Crystal record: ZrV2C3 (Immm)

ZrV2C3 was derived from ZrC (Fm-3m) by replacing 66.7% of the Zr by V in an ordered pattern.

PBEsol: plane-wave DFT (VASP), gave the structure

Computing times, on virtual CPUs of a shared server
Method | k-points | One run
PBEsol (VASP) | 11×11×11 | 2.7 min on 1 CPU
One run is the wall time to compute the 6-atom cell from scratch, at fixed geometry with those k-points, plus any analysis of its bands, orbitals and charges, which differs between methods.

The formation energy's elemental references include diamond-cubic C. The plasma energy is the unscreened one, from the bands' slopes on the Fermi surface, which was sampled on a fine grid of its own, and not on the k-mesh. It is not the plasmon's energy, which is shifted by transitions between bands. Among metals that have been measured, Drude fits to optical data mostly come within 10% of such values for simple and noble metals. They are up to about 40% lower for transition metals and their compounds, and lower still for strongly correlated ones. The mean over directions is a root mean square. The product ρλ of resistivity and mean free path follows from the Fermi surface alone, which was sampled on a fine grid of its own, and not on the k-mesh. It assumes one mean free path λ for all electrons, and gives neither ρ nor λ by itself. The smaller it is, the less resistivity a thin film's or wire's surfaces add. As a guide to real films it is rough: among metals that have been measured, fits to resistivity against thickness match it for some, and are larger for most, at times tenfold. The mean over directions is a harmonic one.

The crystal is orthorhombic (Immm). Its primitive cell in JSON:
{"lattice_angstrom": [[2.1534, -2.1534, 0.0], [0.0, 0.0, -4.3621], [4.2959, 2.1425, -2.1811]], "species": ["C", "C", "C", "V", "V", "Zr"], "fractional": [[0.6667, 0.1667, 0.6667], [0.9863, 0.4863, 0.0274], [0.347, 0.847, 0.306], [0.0026, 0.0026, 0.9948], [0.3307, 0.3307, 0.3385], [0.6667, 0.6667, 0.6667]]}

Property | PBEsol
Formation energy (eV/atom) | −0.517
Volume per atom (Å³) | 10.08
Drude plasma energy (mean over directions), in eV | 4.63
Resistivity times mean free path, ρλ (mean over directions), in 10⁻¹⁶ Ω m² | 10.4

It has no band gap in PBEsol, and the states at the Fermi level are mainly V d.

At 0 K, PBEsol finds no imaginary vibration at the zone centre. Its PBEsol energy of mixing from ZrC and VC in the Fm-3m structure is +147 meV/atom.